Relaxed structures from a DFT study of interstitial Ni in Si (Fd-3m)

They can include metastable forms and reference structures, such as a clean host or a free molecule. Learned potentials proposed many of the starting structures, and made any amorphous part.

A periodic cell (NiSi54, charge -1, net moment 1 μB), relaxed in r2SCAN with forces of up to 0.27 eV/Å left:
55
Lattice="8.1665 -8.1665 0 8.1665 0 8.1665 0 -8.1665 8.1665" pbc="T T T"
Ni 4.4 -5.756 1.733
Si 7.531 -6.123 2.024
Si 4.761 -3.407 2.043
Si 2.061 -0.686 2.036
Si 8.828 -10.183 3.398
Si 6.088 -7.448 3.357
Si 3.364 -4.739 3.501
Si 7.463 -8.819 4.721
Si 4.757 -6.117 4.759
Si 10.227 -6.124 4.767
Si 1.998 -3.351 4.772
Si 7.495 -3.416 4.769
Si 4.783 -0.682 4.77
Si 8.849 -12.928 6.133
Si 6.123 -10.187 6.11
Si 11.575 -10.201 6.132
Si 3.418 -7.489 6.137
Si 8.829 -7.479 6.108
Si 6.13 -4.779 6.134
Si 7.499 -11.531 7.456
Si 4.769 -8.852 7.489
Si 10.184 -8.847 7.453
Si 2.052 -6.122 7.474
Si 7.494 -6.128 7.488
Si 12.952 -6.114 7.493
Si 4.765 -3.408 7.473
Si 10.222 -3.414 7.494
Si 7.508 -0.697 7.493
Si 6.202 -12.909 8.847
Si 11.556 -7.539 8.839
Si 8.875 -15.662 8.851
Si 11.578 -12.935 8.853
Si 3.416 -10.218 8.862
Si 8.855 -10.203 8.862
Si 14.302 -10.231 8.85
Si 6.137 -7.496 8.86
Si 8.858 -4.775 8.863
Si 10.218 -11.57 10.208
Si 7.496 -8.856 10.226
Si 12.931 -8.876 10.182
Si 4.773 -6.13 10.206
Si 10.215 -6.123 10.208
Si 7.496 -3.414 10.202
Si 11.583 -15.66 11.582
Si 8.866 -12.935 11.586
Si 14.304 -12.941 11.58
Si 6.128 -10.229 11.584
Si 11.582 -10.216 11.583
Si 8.868 -7.488 11.584
Si 12.937 -11.58 12.929
Si 10.223 -8.854 12.936
Si 7.496 -6.137 12.936
Si 14.308 -15.659 14.324
Si 11.589 -12.94 14.309
Si 8.864 -10.223 14.304

A periodic cell (NiSi54, charge -2), relaxed in r2SCAN with forces of up to 0.15 eV/Å left:
55
Lattice="8.1665 -8.1665 0 8.1665 0 8.1665 0 -8.1665 8.1665" pbc="T T T"
Si 7.483 -6.126 2.027
Si 4.737 -3.381 2.031
Si 2.02 -0.664 2.031
Si 8.828 -10.209 3.394
Si 6.043 -7.5 3.391
Si 3.366 -4.755 3.388
Ni 7.931 -6.583 4.33
Si 7.481 -8.859 4.735
Si 4.717 -6.12 4.717
Si 10.212 -6.127 4.736
Si 2.02 -3.394 4.733
Si 7.469 -3.358 4.723
Si 4.749 -0.665 4.733
Si 8.831 -12.925 6.117
Si 6.116 -10.19 6.128
Si 11.58 -10.225 6.102
Si 3.383 -7.476 6.119
Si 6.149 -4.8 6.056
Si 8.862 -7.512 6.195
Si 7.481 -6.13 7.441
Si 4.775 -3.418 7.414
Si 7.464 -11.57 7.47
Si 10.243 -8.891 7.46
Si 4.749 -8.831 7.47
Si 2.023 -6.127 7.463
Si 12.924 -6.11 7.471
Si 10.182 -3.392 7.472
Si 7.48 -0.665 7.463
Si 8.822 -15.633 8.845
Si 11.58 -12.934 8.811
Si 3.38 -10.192 8.847
Si 8.839 -10.212 8.834
Si 14.287 -10.225 8.81
Si 6.12 -7.466 8.835
Si 11.563 -7.487 8.832
Si 8.819 -4.771 8.833
Si 6.111 -12.925 8.873
Si 10.226 -11.568 10.158
Si 12.922 -8.875 10.154
Si 7.48 -8.843 10.168
Si 4.751 -6.122 10.177
Si 10.194 -6.13 10.168
Si 7.474 -3.398 10.177
Si 11.561 -15.639 11.564
Si 8.853 -12.86 11.563
Si 14.271 -12.92 11.557
Si 6.106 -10.178 11.558
Si 11.564 -10.21 11.562
Si 8.83 -7.479 11.554
Si 12.914 -11.561 12.927
Si 10.198 -8.844 12.902
Si 7.47 -6.116 12.9
Si 14.276 -15.641 14.284
Si 11.542 -12.928 14.296
Si 8.829 -10.194 14.287

A periodic cell (NiSi128, charge +1, net moment 1 μB), relaxed in r2SCAN:
129
Lattice="10.8887 -10.8887 0 10.8887 0 10.8887 0 -10.8887 10.8887" pbc="T T T"
Si 10.211 -8.845 2.041
Si 7.486 -6.125 2.043
Si 4.766 -3.4 2.041
Si 2.038 -0.684 2.039
Si 11.569 -12.931 3.402
Si 8.848 -10.204 3.401
Si 6.125 -7.486 3.403
Si 3.407 -4.763 3.4
Si 10.211 -11.564 4.76
Si 12.915 -8.851 4.765
Si 7.486 -8.846 4.764
Si 4.765 -6.124 4.764
Si 10.207 -6.125 4.764
Si 2.047 -3.401 4.76
Si 7.485 -3.404 4.764
Si 4.76 -0.695 4.766
Si 11.584 -15.648 6.122
Si 8.851 -12.915 6.122
Si 14.289 -12.936 6.128
Si 6.125 -10.207 6.124
Si 11.564 -10.211 6.127
Si 3.404 -7.485 6.124
Si 8.846 -7.486 6.125
Si 6.125 -4.765 6.124
Si 10.222 -14.278 7.47
Si 7.482 -11.568 7.487
Si 12.931 -11.568 7.485
Si 4.766 -8.844 7.483
Si 10.205 -8.848 7.487
Si 15.657 -8.841 7.482
Si 2.043 -6.128 7.487
Si 7.486 -6.125 7.485
Si 12.913 -6.129 7.491
Si 4.763 -3.407 7.488
Si 10.209 -3.402 7.481
Si 7.482 -0.698 7.491
Si 14.289 -15.654 8.847
Si 8.866 -15.634 8.829
Si 11.573 -12.927 8.848
Si 3.406 -10.206 8.842
Si 8.845 -10.21 8.846
Si 14.293 -10.207 8.843
Si 6.125 -7.486 8.845
Si 8.848 -4.763 8.841
Si 11.569 -18.373 8.851
Si 6.127 -12.93 8.851
Si 17.008 -12.935 8.851
Si 11.564 -7.491 8.85
Si 10.206 -17.011 10.207
Si 7.487 -14.295 10.206
Si 12.93 -14.294 10.21
Si 4.762 -11.563 10.209
Si 10.206 -11.57 10.21
Si 15.653 -11.566 10.208
Si 18.375 -8.853 10.225
Si 2.047 -8.849 10.209
Si 7.483 -8.847 10.207
Si 12.933 -8.847 10.206
Si 4.763 -6.128 10.207
Si 10.211 -6.121 10.203
Si 15.647 -6.126 10.225
Si 7.49 -3.401 10.202
Si 12.924 -3.398 10.213
Si 10.212 -0.687 10.213
Si 11.57 -21.095 11.567
Si 8.848 -18.371 11.57
Si 14.295 -18.377 11.57
Si 6.128 -15.652 11.569
Si 11.564 -15.65 11.568
Si 17.015 -15.647 11.552
Si 3.405 -12.929 11.566
Si 8.848 -12.935 11.567
Si 14.287 -12.924 11.564
Si 19.735 -12.933 11.569
Si 6.124 -10.205 11.57
Si 11.576 -10.212 11.562
Si 17.01 -10.21 11.574
Si 8.852 -7.485 11.552
Si 14.29 -7.49 11.574
Si 11.567 -4.764 11.569
Si 12.93 -17.016 12.925
Si 10.205 -14.294 12.935
Si 15.67 -14.274 12.917
Si 7.484 -11.569 12.925
Si 12.931 -11.568 12.937
Si 18.38 -11.564 12.926
Si 4.747 -8.865 12.949
Si 10.226 -8.83 12.916
Si 15.652 -8.848 12.935
Si 7.495 -6.116 12.906
Si 12.936 -6.12 12.926
Si 10.207 -3.404 12.933
Si 17.017 -18.371 14.239
Si 14.278 -21.11 14.306
Si 11.568 -18.37 14.289
Si 8.845 -15.654 14.293
Si 19.732 -15.657 14.294
Si 14.298 -15.634 14.251
Si 6.128 -12.932 14.289
Si 11.567 -12.931 14.289
Si 17.018 -12.913 14.286
Si 8.866 -10.201 14.252
Si 14.291 -10.208 14.295
Si 11.586 -7.482 14.286
Si 18.384 -14.265 15.643
Si 10.235 -6.116 15.643
Si 15.586 -16.996 15.662
Si 12.937 -14.295 15.652
Si 10.204 -11.561 15.653
Si 15.652 -11.569 15.657
Si 7.502 -8.913 15.662
Si 12.931 -8.846 15.657
Ni 17.684 -17.701 16.345
Si 17.004 -21.123 17.022
Si 14.264 -18.383 17.021
Si 19.799 -18.391 17.001
Si 11.569 -15.652 17.008
Si 16.998 -15.588 17.001
Si 8.847 -12.931 17.008
Si 14.296 -12.938 17.013
Si 11.562 -10.203 17.012
Si 18.372 -17.016 18.429
Si 15.635 -14.3 18.412
Si 12.932 -11.567 18.376
Si 10.201 -8.864 18.412
Si 19.719 -21.114 19.748
Si 14.274 -15.669 19.748
Si 11.569 -12.93 19.728
Si 17.005 -18.384 19.76

A periodic cell (NiSi128, charge +2), relaxed in r2SCAN:
129
Lattice="10.8887 -10.8887 0 10.8887 0 10.8887 0 -10.8887 10.8887" pbc="T T T"
Si 10.211 -8.847 2.044
Si 7.485 -6.125 2.045
Si 4.764 -3.399 2.044
Si 2.038 -0.683 2.041
Si 11.57 -12.93 3.401
Si 8.847 -10.205 3.398
Si 6.125 -7.485 3.402
Si 3.406 -4.764 3.397
Si 10.211 -11.563 4.762
Si 12.914 -8.851 4.766
Si 7.486 -8.846 4.765
Si 4.765 -6.124 4.766
Si 10.206 -6.125 4.766
Si 2.048 -3.4 4.762
Si 7.484 -3.403 4.766
Si 4.759 -0.696 4.767
Si 11.585 -15.647 6.12
Si 8.851 -12.914 6.12
Si 14.288 -12.936 6.125
Si 6.125 -10.206 6.122
Si 11.563 -10.211 6.124
Si 3.403 -7.484 6.121
Si 8.845 -7.486 6.122
Si 6.124 -4.764 6.122
Si 10.221 -14.277 7.471
Si 7.483 -11.566 7.488
Si 12.93 -11.569 7.487
Si 4.767 -8.843 7.484
Si 10.205 -8.847 7.489
Si 15.653 -8.844 7.487
Si 2.044 -6.127 7.489
Si 7.485 -6.125 7.486
Si 12.911 -6.129 7.494
Si 4.764 -3.406 7.49
Si 10.207 -3.403 7.483
Si 7.481 -0.7 7.494
Si 14.288 -15.652 8.843
Si 8.862 -15.637 8.819
Si 11.572 -12.927 8.846
Si 17.006 -12.936 8.85
Si 3.407 -10.204 8.838
Si 8.847 -10.211 8.843
Si 14.29 -10.209 8.842
Si 6.125 -7.485 8.842
Si 11.563 -7.492 8.849
Si 8.847 -4.764 8.839
Si 11.571 -18.368 8.851
Si 6.13 -12.927 8.851
Si 10.201 -17.013 10.21
Si 7.485 -14.298 10.209
Si 12.928 -14.294 10.213
Si 4.762 -11.56 10.213
Si 10.205 -11.571 10.212
Si 15.652 -11.566 10.21
Si 18.376 -8.855 10.229
Si 2.049 -8.848 10.212
Si 7.484 -8.847 10.207
Si 12.933 -8.847 10.21
Si 4.763 -6.126 10.207
Si 10.211 -6.12 10.205
Si 15.644 -6.123 10.228
Si 7.49 -3.401 10.204
Si 12.922 -3.395 10.216
Si 10.214 -0.688 10.216
Si 17.011 -15.645 11.548
Si 8.854 -7.487 11.548
Si 11.57 -21.094 11.563
Si 8.847 -18.372 11.569
Si 14.298 -18.374 11.567
Si 6.126 -15.652 11.568
Si 11.561 -15.65 11.564
Si 3.405 -12.928 11.563
Si 8.848 -12.938 11.563
Si 14.284 -12.922 11.56
Si 19.735 -12.933 11.566
Si 6.125 -10.2 11.567
Si 11.577 -10.214 11.559
Si 17.009 -10.21 11.572
Si 14.289 -7.49 11.571
Si 11.566 -4.763 11.566
Si 12.927 -17.019 12.925
Si 10.203 -14.295 12.938
Si 15.67 -14.27 12.919
Si 7.48 -11.571 12.925
Si 12.931 -11.568 12.942
Si 18.38 -11.564 12.927
Si 10.229 -8.829 12.918
Si 15.653 -8.847 12.937
Si 7.498 -6.112 12.907
Si 12.936 -6.119 12.926
Si 10.21 -3.4 12.934
Si 4.749 -8.861 12.958
Si 17.024 -18.363 14.239
Si 14.296 -15.636 14.239
Si 8.863 -10.201 14.239
Si 14.278 -21.11 14.304
Si 11.566 -18.371 14.287
Si 8.843 -15.655 14.293
Si 19.734 -15.654 14.288
Si 6.127 -12.932 14.287
Si 11.565 -12.932 14.285
Si 17.017 -12.91 14.283
Si 14.292 -10.206 14.293
Si 11.588 -7.481 14.282
Si 18.386 -14.262 15.642
Si 10.237 -6.113 15.643
Si 15.58 -16.989 15.674
Si 12.939 -14.297 15.657
Si 10.2 -11.559 15.657
Si 15.652 -11.568 15.659
Si 7.508 -8.918 15.675
Si 12.931 -8.846 15.659
Ni 17.684 -17.698 16.346
Si 17.001 -21.126 17.023
Si 14.261 -18.385 17.021
Si 19.805 -18.397 16.988
Si 11.567 -15.652 17.006
Si 16.99 -15.581 16.988
Si 8.847 -12.931 17.006
Si 14.298 -12.94 17.008
Si 11.559 -10.2 17.008
Si 18.364 -17.023 18.43
Si 15.637 -14.298 18.424
Si 12.932 -11.566 18.379
Si 10.201 -8.861 18.424
Si 19.718 -21.116 19.746
Si 14.271 -15.669 19.746
Si 11.568 -12.93 19.722
Si 17.001 -18.387 19.76

A periodic cell (NiSi128), relaxed in r2SCAN with forces of up to 0.11 eV/Å left:
129
Lattice="10.8887 -10.8887 0 10.8887 0 10.8887 0 -10.8887 10.8887" pbc="T T T"
Si 10.206 -8.845 2.038
Si 7.486 -6.125 2.045
Si 4.762 -3.401 2.041
Si 2.04 -0.679 2.04
Si 11.568 -12.928 3.401
Si 8.845 -10.202 3.4
Si 6.123 -7.486 3.404
Si 3.401 -4.762 3.4
Si 10.206 -11.567 4.76
Si 7.482 -8.85 4.768
Si 12.928 -8.845 4.76
Si 4.763 -6.123 4.763
Si 10.211 -6.12 4.767
Si 2.041 -3.401 4.762
Si 7.484 -3.401 4.763
Si 4.762 -0.679 4.762
Si 11.572 -15.653 6.125
Si 8.856 -12.929 6.13
Si 14.289 -12.928 6.123
Si 6.13 -10.223 6.13
Si 11.565 -10.204 6.119
Si 3.404 -7.486 6.123
Si 8.844 -7.483 6.122
Si 6.123 -4.761 6.123
Si 10.212 -14.292 7.487
Si 7.492 -11.575 7.492
Si 12.926 -11.565 7.48
Si 15.653 -8.852 7.487
Si 4.767 -8.85 7.482
Si 10.205 -8.844 7.484
Si 2.045 -6.124 7.487
Si 7.484 -6.123 7.484
Si 12.936 -6.131 7.492
Si 4.762 -3.401 7.485
Si 10.211 -3.406 7.482
Si 7.486 -0.683 7.486
Si 11.567 -18.371 8.844
Si 14.293 -15.65 8.848
Si 8.838 -15.649 8.838
Si 11.568 -12.925 8.844
Si 17.012 -12.931 8.847
Si 3.4 -10.202 8.844
Si 8.848 -10.205 8.848
Si 14.286 -10.207 8.844
Si 6.123 -7.483 8.844
Si 11.566 -7.486 8.847
Si 8.844 -4.761 8.844
Si 6.13 -12.929 8.856
Si 10.199 -17.011 10.199
Si 7.487 -14.292 10.213
Si 12.929 -14.284 10.201
Si 4.759 -11.567 10.206
Si 10.208 -11.566 10.209
Si 15.646 -11.567 10.201
Si 2.038 -8.845 10.206
Si 7.483 -8.844 10.206
Si 12.927 -8.847 10.209
Si 18.372 -8.837 10.199
Si 4.768 -6.12 10.212
Si 10.205 -6.122 10.206
Si 15.653 -6.125 10.212
Si 7.481 -3.406 10.212
Si 12.928 -3.398 10.206
Si 10.207 -0.676 10.206
Si 11.568 -21.095 11.567
Si 8.844 -18.371 11.566
Si 14.29 -18.372 11.563
Si 6.125 -15.653 11.572
Si 17.018 -15.657 11.584
Si 11.553 -15.638 11.553
Si 3.401 -12.928 11.567
Si 8.844 -12.926 11.568
Si 14.287 -12.926 11.562
Si 19.734 -12.927 11.563
Si 6.119 -10.204 11.564
Si 11.571 -10.21 11.572
Si 16.999 -10.191 11.552
Si 8.847 -7.486 11.566
Si 14.287 -7.482 11.567
Si 11.565 -4.758 11.565
Si 12.9 -17.017 12.9
Si 10.201 -14.285 12.929
Si 15.647 -14.286 12.913
Si 7.48 -11.565 12.926
Si 12.932 -11.57 12.933
Si 18.379 -11.538 12.899
Si 4.76 -8.845 12.929
Si 10.207 -8.847 12.928
Si 15.646 -8.839 12.929
Si 7.491 -6.13 12.936
Si 12.926 -6.119 12.926
Si 10.206 -3.398 12.929
Si 14.289 -21.095 14.289
Si 11.563 -18.372 14.288
Si 17.018 -18.383 14.29
Si 8.848 -15.65 14.292
Si 14.27 -15.714 14.271
Si 19.744 -15.657 14.29
Si 6.123 -12.928 14.289
Si 11.562 -12.927 14.288
Si 17.078 -12.907 14.27
Si 8.843 -10.207 14.286
Si 14.288 -10.199 14.288
Si 11.568 -7.482 14.286
Ni 15.22 -13.849 15.215
Si 15.648 -17.036 15.649
Si 12.912 -14.289 15.648
Si 18.396 -14.286 15.649
Si 10.201 -11.567 15.646
Si 15.649 -11.55 15.648
Si 12.929 -8.838 15.646
Si 7.487 -8.851 15.653
Si 10.212 -6.126 15.653
Si 17.014 -21.1 17.013
Si 14.29 -18.384 17.018
Si 19.728 -18.366 17.01
Si 11.584 -15.658 17.019
Si 16.991 -15.631 16.991
Si 8.848 -12.931 17.011
Si 11.553 -10.191 16.998
Si 14.27 -12.911 17.075
Si 18.36 -16.999 18.359
Si 15.648 -14.287 18.397
Si 12.9 -11.538 18.377
Si 10.2 -8.838 18.372
Si 19.733 -21.094 19.732
Si 17.01 -18.366 19.726
Si 14.29 -15.657 19.744
Si 11.564 -12.927 19.732

A periodic cell (NiSi128), relaxed in r2SCAN with forces of up to 0.23 eV/Å left:
129
Lattice="10.8887 -10.8887 0 10.8887 0 10.8887 0 -10.8887 10.8887" pbc="T T T"
Si 7.491 -6.13 2.046
Si 4.768 -3.407 2.045
Si 10.211 -8.848 2.052
Si 2.06 -0.699 2.061
Si 11.569 -12.939 3.414
Si 8.848 -10.209 3.409
Si 6.128 -7.49 3.407
Si 3.403 -4.763 3.404
Si 10.211 -11.57 4.769
Si 7.491 -8.848 4.77
Si 12.934 -8.846 4.765
Si 4.767 -6.12 4.757
Si 10.213 -6.127 4.768
Si 2.044 -3.41 4.773
Si 7.489 -3.404 4.765
Si 4.768 -0.683 4.769
Si 11.586 -15.669 6.142
Si 8.857 -12.94 6.129
Si 14.292 -12.928 6.126
Si 6.156 -10.239 6.124
Si 11.571 -10.205 6.128
Si 3.412 -7.495 6.106
Si 8.847 -7.483 6.132
Si 6.121 -4.761 6.123
Si 4.787 -8.867 7.431
Si 10.218 -14.301 7.491
Si 7.503 -11.586 7.505
Si 12.932 -11.568 7.487
Si 10.209 -8.846 7.489
Si 15.656 -8.849 7.49
Si 2.067 -6.151 7.51
Si 7.473 -6.122 7.485
Si 12.935 -6.128 7.491
Si 4.767 -3.394 7.482
Si 10.213 -3.406 7.489
Si 7.491 -0.685 7.491
Si 8.846 -15.653 8.85
Si 11.571 -12.929 8.848
Si 8.847 -4.769 8.846
Si 11.55 -18.384 8.858
Si 14.3 -15.632 8.856
Si 6.125 -12.937 8.858
Si 17.017 -12.933 8.854
Si 3.406 -10.219 8.86
Si 8.854 -10.208 8.856
Si 14.293 -10.209 8.851
Si 6.137 -7.49 8.858
Si 11.571 -7.488 8.852
Ni 3.772 -7.865 9.247
Si 10.202 -17.01 10.211
Si 7.489 -14.295 10.212
Si 12.928 -14.284 10.211
Si 4.768 -11.572 10.214
Si 10.213 -11.571 10.211
Si 15.655 -11.57 10.211
Si 1.977 -8.876 10.235
Si 7.489 -8.852 10.214
Si 12.933 -8.849 10.212
Si 18.378 -8.849 10.211
Si 4.793 -6.062 10.23
Si 10.209 -6.127 10.209
Si 15.657 -6.127 10.212
Si 7.493 -3.407 10.211
Si 12.934 -3.403 10.21
Si 10.212 -0.689 10.211
Si 11.561 -21.133 11.608
Si 8.851 -18.38 11.574
Si 14.299 -18.383 11.582
Si 6.13 -15.657 11.575
Si 11.566 -15.649 11.566
Si 17.048 -15.646 11.605
Si 3.413 -12.938 11.572
Si 8.849 -12.931 11.571
Si 14.297 -12.933 11.574
Si 19.738 -12.932 11.574
Si 6.128 -10.211 11.574
Si 11.574 -10.213 11.574
Si 17.017 -10.211 11.573
Si 8.855 -7.495 11.571
Si 14.294 -7.487 11.573
Si 11.571 -4.766 11.569
Si 12.93 -17.011 12.914
Si 10.209 -14.291 12.933
Si 15.655 -14.294 12.94
Si 7.489 -11.571 12.933
Si 12.936 -11.574 12.935
Si 18.377 -11.571 12.934
Si 4.769 -8.851 12.935
Si 10.214 -8.85 12.934
Si 15.656 -8.849 12.932
Si 7.504 -6.143 12.948
Si 12.932 -6.125 12.931
Si 10.211 -3.406 12.932
Si 14.301 -21.097 14.3
Si 11.577 -18.371 14.291
Si 17.015 -18.384 14.301
Si 8.852 -15.655 14.296
Si 14.289 -15.659 14.292
Si 19.744 -15.653 14.302
Si 6.127 -12.932 14.294
Si 11.573 -12.934 14.296
Si 17.016 -12.932 14.297
Si 8.85 -10.209 14.294
Si 14.297 -10.211 14.295
Si 11.57 -7.486 14.293
Si 12.927 -8.85 15.645
Si 15.654 -17.016 15.653
Si 12.934 -14.295 15.657
Si 18.377 -14.294 15.658
Si 10.21 -11.571 15.653
Si 15.654 -11.575 15.659
Si 7.489 -8.851 15.658
Si 10.216 -6.127 15.662
Si 17.017 -21.101 17.02
Si 14.295 -18.377 17.018
Si 19.735 -18.375 17.015
Si 11.573 -15.656 17.019
Si 17.012 -15.655 17.017
Si 8.852 -12.933 17.017
Si 14.289 -12.929 17.021
Si 11.567 -10.204 17.012
Si 18.375 -17.014 18.376
Si 15.653 -14.291 18.378
Si 12.929 -11.555 18.373
Si 10.201 -8.849 18.371
Si 19.739 -21.1 19.742
Si 17.017 -18.376 19.74
Si 14.295 -15.654 19.741
Si 11.576 -12.929 19.735

A periodic cell (NiSi54), relaxed in r2SCAN:
55
Lattice="8.1665 -8.1665 0 8.1665 0 8.1665 0 -8.1665 8.1665" pbc="T T T"
Si 4.756 -3.402 2.035
Si 2.033 -0.677 2.049
Si 7.473 -6.113 2.057
Si 8.825 -10.18 3.428
Si 6.107 -7.465 3.429
Si 3.392 -4.749 3.402
Si 2.035 -3.381 4.73
Si 4.794 -0.675 4.726
Si 7.469 -8.825 4.783
Si 4.749 -6.102 4.789
Si 10.216 -6.123 4.758
Si 7.495 -3.396 4.763
Si 8.787 -12.955 6.116
Si 6.114 -10.213 6.128
Si 11.602 -10.138 6.123
Si 3.4 -7.503 6.13
Si 8.854 -7.473 6.132
Si 6.144 -4.753 6.133
Ni 10.835 -12.197 6.85
Si 7.461 -11.579 7.48
Si 4.76 -8.855 7.482
Si 10.219 -8.822 7.485
Si 2.024 -6.175 7.484
Si 7.497 -6.114 7.484
Si 12.932 -6.125 7.477
Si 4.815 -3.381 7.488
Si 10.209 -3.398 7.484
Si 7.481 -0.674 7.491
Si 8.871 -10.233 8.822
Si 6.145 -7.503 8.83
Si 8.826 -15.646 8.875
Si 6.114 -12.932 8.855
Si 11.581 -12.945 8.898
Si 3.394 -10.202 8.856
Si 14.289 -10.185 8.877
Si 11.572 -7.471 8.858
Si 8.847 -4.751 8.857
Si 10.215 -11.576 10.218
Si 7.509 -8.867 10.18
Si 12.922 -8.83 10.223
Si 4.791 -6.148 10.191
Si 10.211 -6.112 10.204
Si 7.488 -3.391 10.217
Si 11.574 -15.648 11.563
Si 8.849 -12.926 11.581
Si 14.291 -12.933 11.563
Si 6.143 -10.218 11.551
Si 11.567 -10.209 11.577
Si 8.86 -7.5 11.552
Si 12.929 -11.575 12.922
Si 10.208 -8.852 12.927
Si 7.486 -6.15 12.894
Si 14.296 -15.653 14.288
Si 11.569 -12.928 14.296
Si 8.846 -10.201 14.303

A periodic cell (NiSi128), relaxed in r2SCAN:
129
Lattice="10.8887 -10.8887 0 10.8887 0 10.8887 0 -10.8887 10.8887" pbc="T T T"
Si 10.205 -8.847 2.045
Si 7.484 -6.125 2.044
Si 4.759 -3.403 2.046
Si 2.048 -0.686 2.031
Si 11.572 -12.931 3.387
Si 8.833 -10.194 3.416
Si 6.12 -7.481 3.411
Si 3.395 -4.756 3.414
Si 10.207 -11.567 4.72
Si 12.957 -8.844 4.737
Si 7.478 -8.839 4.776
Si 4.759 -6.12 4.767
Si 10.214 -6.129 4.763
Si 2.031 -3.393 4.774
Si 7.495 -3.406 4.759
Si 4.775 -0.687 4.758
Si 11.572 -15.674 6.125
Si 8.786 -12.952 6.118
Si 14.31 -12.934 6.124
Si 6.114 -10.207 6.13
Si 11.591 -10.147 6.117
Si 3.404 -7.496 6.122
Si 8.843 -7.475 6.13
Si 6.133 -4.765 6.122
Ni 10.832 -12.198 6.852
Si 10.197 -14.343 7.484
Si 7.466 -11.571 7.486
Si 12.98 -11.558 7.483
Si 4.757 -8.85 7.488
Si 10.21 -8.827 7.484
Si 15.651 -8.849 7.488
Si 2.046 -6.14 7.479
Si 7.488 -6.117 7.489
Si 12.929 -6.13 7.483
Si 4.777 -3.407 7.48
Si 10.21 -3.403 7.485
Si 7.488 -0.681 7.485
Si 11.566 -18.375 8.848
Si 14.305 -15.667 8.831
Si 17.013 -12.928 8.849
Si 8.861 -10.222 8.835
Si 6.133 -7.495 8.842
Si 8.83 -15.65 8.866
Si 6.115 -12.927 8.854
Si 11.579 -12.943 8.899
Si 3.395 -10.208 8.852
Si 14.287 -10.192 8.867
Si 11.563 -7.476 8.855
Si 8.847 -4.756 8.853
Si 10.204 -17.015 10.209
Si 7.476 -14.283 10.217
Si 12.954 -14.315 10.2
Si 4.757 -11.569 10.209
Si 10.21 -11.572 10.225
Si 15.655 -11.564 10.21
Si 7.496 -8.859 10.197
Si 2.034 -8.846 10.21
Si 12.921 -8.836 10.218
Si 18.372 -8.845 10.208
Si 4.773 -6.134 10.201
Si 10.208 -6.116 10.211
Si 15.652 -6.125 10.209
Si 7.485 -3.395 10.211
Si 12.934 -3.408 10.2
Si 10.208 -0.68 10.207
Si 11.566 -21.099 11.575
Si 8.845 -18.376 11.573
Si 14.295 -18.378 11.566
Si 6.12 -15.652 11.576
Si 11.571 -15.655 11.565
Si 17.016 -15.658 11.566
Si 3.403 -12.936 11.565
Si 8.842 -12.928 11.579
Si 14.295 -12.934 11.564
Si 19.739 -12.928 11.576
Si 6.131 -10.213 11.563
Si 11.567 -10.206 11.579
Si 17.015 -10.207 11.575
Si 8.852 -7.495 11.562
Si 14.29 -7.481 11.578
Si 11.575 -4.764 11.568
Si 12.934 -17.014 12.923
Si 10.212 -14.292 12.925
Si 15.653 -14.295 12.924
Si 7.485 -11.568 12.934
Si 12.93 -11.575 12.924
Si 18.376 -11.567 12.935
Si 4.772 -8.85 12.921
Si 10.206 -8.849 12.933
Si 15.653 -8.845 12.933
Si 7.49 -6.135 12.92
Si 12.93 -6.12 12.937
Si 10.214 -3.407 12.922
Si 14.305 -21.11 14.28
Si 11.574 -18.374 14.286
Si 17.016 -18.378 14.289
Si 8.855 -15.657 14.289
Si 14.295 -15.657 14.29
Si 19.748 -15.668 14.279
Si 6.132 -12.935 14.291
Si 11.57 -12.933 14.292
Si 17.013 -12.935 14.287
Si 8.845 -10.208 14.297
Si 14.295 -10.218 14.288
Si 11.573 -7.495 14.29
Si 15.657 -17.016 15.65
Si 12.933 -14.295 15.648
Si 18.374 -14.317 15.625
Si 12.934 -8.857 15.647
Si 10.216 -6.137 15.645
Si 10.209 -11.571 15.65
Si 15.655 -11.574 15.651
Si 7.485 -8.846 15.657
Si 17.012 -21.1 17.016
Si 14.297 -18.376 17.013
Si 19.738 -18.373 17.016
Si 11.571 -15.654 17.014
Si 17.015 -15.656 17.013
Si 8.849 -12.931 17.014
Si 14.291 -12.933 17.014
Si 11.57 -10.211 17.014
Si 18.375 -17.013 18.375
Si 15.656 -14.291 18.372
Si 12.93 -11.571 18.373
Si 10.208 -8.849 18.373
Si 19.735 -21.096 19.738
Si 17.012 -18.374 19.736
Si 14.295 -15.657 19.729
Si 11.57 -12.931 19.738

A periodic cell (NiSi54, charge +1, net moment 1 μB), relaxed in r2SCAN:
55
Lattice="8.1665 -8.1665 0 8.1665 0 8.1665 0 -8.1665 8.1665" pbc="T T T"
Si 7.487 -6.124 2.049
Si 4.765 -3.402 2.047
Si 2.024 -0.694 2.031
Si 8.845 -10.21 3.407
Si 6.127 -7.489 3.403
Si 3.402 -4.763 3.402
Si 7.486 -8.848 4.768
Si 4.764 -6.126 4.759
Si 10.224 -6.118 4.77
Si 2.043 -3.403 4.767
Si 7.486 -3.406 4.761
Si 4.769 -0.672 4.765
Si 8.841 -12.929 6.122
Si 6.127 -10.222 6.12
Si 11.568 -10.2 6.121
Si 3.404 -7.486 6.118
Si 8.858 -7.49 6.12
Si 6.125 -4.766 6.117
Si 7.489 -11.57 7.49
Si 4.767 -8.848 7.476
Si 10.209 -8.849 7.491
Si 2.045 -6.123 7.48
Si 7.485 -6.13 7.477
Si 12.927 -6.12 7.491
Si 4.762 -3.407 7.478
Si 10.181 -3.377 7.518
Si 7.497 -0.693 7.509
Si 8.847 -15.639 8.842
Si 6.128 -12.929 8.844
Si 11.568 -12.929 8.844
Si 3.416 -10.203 8.845
Si 8.848 -10.21 8.844
Si 14.276 -10.211 8.841
Si 6.129 -7.493 8.841
Si 11.569 -7.49 8.845
Si 8.843 -4.78 8.845
Si 10.208 -11.57 10.202
Si 12.929 -8.85 10.216
Si 7.489 -8.849 10.201
Si 4.766 -6.128 10.202
Si 10.209 -6.127 10.214
Si 7.498 -3.389 10.195
Si 11.555 -15.671 11.541
Si 14.308 -12.923 11.541
Si 8.859 -12.931 11.564
Si 6.129 -10.202 11.561
Si 11.569 -10.223 11.565
Si 8.843 -7.492 11.562
Ni 12.904 -14.268 12.935
Si 12.925 -11.588 12.936
Si 10.213 -8.849 12.929
Si 7.481 -6.13 12.931
Si 14.308 -15.669 14.316
Si 11.537 -12.902 14.336
Si 8.841 -10.204 14.278
